Computed properties of Hf2NbTe2 (I4/mmm)

The starting structure is a calculated one from the Open Quantum Materials Database.

VASP relaxed the cell in r2SCAN+D3(BJ), with PBE PAW potentials (Nb_sv, Te, Hf_pv), a 450 eV cutoff, Gaussian smearing of 0.1 eV. A copy was also relaxed with rev-vdW-DF2 (VASP).

Computing times, on virtual CPUs of a shared Intel Xeon server
Method | k-points | One run
r2SCAN+D3(BJ) (VASP) | 11×11×11 | not given
rev-vdW-DF2 (VASP) | 11×11×11 | not given
SCAN+rVV10 (VASP) | 11×11×11 | not given
PBEsol+DMFT (w2dynamics) | 10×10×10 | 8.1 min on 8 CPUs
One run is the wall time to compute the 5-atom cell from scratch, at fixed geometry with those k-points, plus any analysis of its bands, orbitals and charges, which differs between methods. DMFT's k-points and times are for primitive cells, which can have fewer atoms, and one run covers its bands and all the iterations of its loop.

The density of states is a broadened average over interpolated bands, and can be 20% or more from the value at the Fermi level itself.

The crystal is tetragonal (I4/mmm). Its primitive cell in fractional coordinates:
a, b, c = 3.636, 3.636, 9.347 Å; α, β, γ = 101.22°, 78.78°, 90°
Nb 0 0 0
Te 0.8346 0.1654 0.3308
Te 0.1654 0.8346 0.6692
Hf 0.5879 0.4121 0.8241
Hf 0.4121 0.5879 0.1759

Property | r2SCAN+D3(BJ) | rev-vdW-DF2
Formation energy (eV/atom) | −0.690 | −0.589
Volume per atom (Å³) | 23.76 | 23.73
Density of states at E_F (states/eV per atom) | 0.44 | 0.48

It has no band gap in r2SCAN+D3(BJ), and the states at the Fermi level are mainly Hf d and Nb d. Dynamical mean-field theory (PBEsol+DMFT in w2dynamics; U = 3 eV and J = 0.48 eV on Nb d; a static U of 2 eV on Te p) describes the paramagnet at 600 K. Such results depend on U and J, and some true Mott insulators stay metals. The paramagnet is a Fermi liquid. It has a mass enhancement of 1.1 and no large unscreened d moment.